Relaxed structures: RbPtO6I

In RbPtO6I, every I atom was replaced by Cl or Br. Each began in the structure of RbPtO6I, and the atoms and the lattice relaxed within its symmetry.

RbPtO6I (P312), relaxed in r2SCAN+D3(BJ)-ATM:
{"group": "P312", "cell": {"a": 5.18, "c": 6.358}, "sites": [["I", "1f", "2/3", "1/3", 0.5], ["O", "6l", 0.3758, 0.0146, 0.6681], ["Pt", "1d", "1/3", "2/3", 0.5], ["Rb", "1a", 0, 0, 0]]}

RbPtO6Cl (P312), relaxed in PBEsol:
{"group": "P312", "cell": {"a": 4.899, "c": 6.3}, "sites": [["Cl", "1f", "2/3", "1/3", 0.5], ["O", "6l", 0.3861, 0.0389, 0.6578], ["Pt", "1d", "1/3", "2/3", 0.5], ["Rb", "1a", 0, 0, 0]]}

RbPtO6Cl (P312), relaxed in r2SCAN+D3(BJ)-ATM:
{"group": "P312", "cell": {"a": 4.888, "c": 6.307}, "sites": [["Cl", "1f", "2/3", "1/3", 0.5], ["O", "6l", 0.387, 0.0422, 0.6568], ["Pt", "1d", "1/3", "2/3", 0.5], ["Rb", "1a", 0, 0, 0]]}

RbPtO6Br (P312), relaxed in PBEsol:
{"group": "P312", "cell": {"a": 5.055, "c": 6.349}, "sites": [["Br", "1f", "2/3", "1/3", 0.5], ["O", "6l", 0.3751, 0.0169, 0.6643], ["Pt", "1d", "1/3", "2/3", 0.5], ["Rb", "1a", 0, 0, 0]]}

RbPtO6Br (P312), relaxed in r2SCAN+D3(BJ)-ATM:
{"group": "P312", "cell": {"a": 5.031, "c": 6.362}, "sites": [["Br", "1f", "2/3", "1/3", 0.5], ["O", "6l", 0.3772, 0.0226, 0.6631], ["Pt", "1d", "1/3", "2/3", 0.5], ["Rb", "1a", 0, 0, 0]]}

RbPtO6Br (P312), held on the lattice of RbPtO6I, relaxed in r2SCAN:
{"group": "P312", "cell": {"a": 5.189, "c": 6.408}, "sites": [["Br", "1f", "2/3", "1/3", 0.5], ["O", "6l", 0.3809, 0.0203, 0.661], ["Pt", "1d", "1/3", "2/3", 0.5], ["Rb", "1a", 0, 0, 0]]}

RbPtO6Br (P312), held on the lattice of RbPtO6I, relaxed in PBEsol:
{"group": "P312", "cell": {"a": 5.198, "c": 6.36}, "sites": [["Br", "1f", "2/3", "1/3", 0.5], ["O", "6l", 0.3769, 0.0129, 0.663], ["Pt", "1d", "1/3", "2/3", 0.5], ["Rb", "1a", 0, 0, 0]]}

RbPtO6Br (P312), held on the lattice of RbPtO6I, relaxed in r2SCAN+D3(BJ)-ATM:
{"group": "P312", "cell": {"a": 5.18, "c": 6.358}, "sites": [["Br", "1f", "2/3", "1/3", 0.5], ["O", "6l", 0.3809, 0.0205, 0.6622], ["Pt", "1d", "1/3", "2/3", 0.5], ["Rb", "1a", 0, 0, 0]]}
